Computed properties of Hf2ZrTaN4 (Pmm2)

The starting structure is that of HfN (P6_3/mmc), with 1/4 of the Hf replaced by Ta and 1/4 of the Hf replaced by Zr in one ordered arrangement.

Method
Structure relaxed by r2SCAN in our DFT code. Relaxed separately: PBEsol (our DFT code) and the machine-learned potential PET-MAD-S 1.6.

Computing times, on virtual CPUs of a shared AMD EPYC server
Method | k-points | One run
r2SCAN (our DFT code) | 11×6×7 | 91 s on 1 CPU
PBEsol (our DFT code) | 11×6×7 | 58 s on 1 CPU
TM (VASP) | 11×6×7 | not given
r2SCAN+SOC (our DFT code) | 11×6×7 | 2.3 min on 2 CPUs
HSE06 (our DFT code) | 9×5×6 | 83 s on 4 CPUs
HISS (our DFT code) | 9×5×6 | 78 s on 4 CPUs
PET-MAD-S 1.6 | n/a | under 1 s on 1 CPU
One run is the wall time to compute the 8-atom cell from scratch, at fixed geometry with those k-points, plus any analysis of its bands, orbitals and charges, which differs between methods.

The density of states is a broadened average over interpolated bands, and can be 20% or more from the value at the Fermi level itself.

Structure
The crystal is orthorhombic (Pmm2). Its primitive cell in fractional coordinates:
a, b, c = 3.099, 5.48, 5.38 Å; α, β, γ = 90°, 90°, 90°
N 0.5 0.7444 0.0017
N 0.5 0.2556 0.0017
N 0 0.7449 0.4988
N 0 0.2551 0.4988
Zr 0.5 0 0.3323
Hf 0 0 0.8316
Hf 0.5 0.5 0.6658
Ta 0 0.5 0.1692

Properties
Formation energy (eV/atom): r2SCAN gives −1.693, PBEsol gives −1.695, PET-MAD-S 1.6 gives −1.776
Volume per atom (Å³): r2SCAN gives 11.42, PBEsol gives 11.22, PET-MAD-S 1.6 gives 11.36
Bulk modulus (GPa): PBEsol gives 294, PET-MAD-S 1.6 gives 231
Density of states at E_F (states/eV per atom): r2SCAN gives 0.34, PBEsol gives 0.34
Shear modulus (GPa): PBEsol gives 170, PET-MAD-S 1.6 gives 182
Debye temperature from elasticity (K): PBEsol gives 540, PET-MAD-S 1.6 gives 556
Highest phonon at Γ (cm⁻¹): PBEsol gives 668, PET-MAD-S 1.6 gives 663

It has no band gap in r2SCAN, and the states at the Fermi level are mainly Hf d, Zr d and Ta d. It has none in HSE06 or HISS either.

Stability
At 0 K, PET-MAD-S 1.6 finds no imaginary vibration in a supercell of 32 atoms.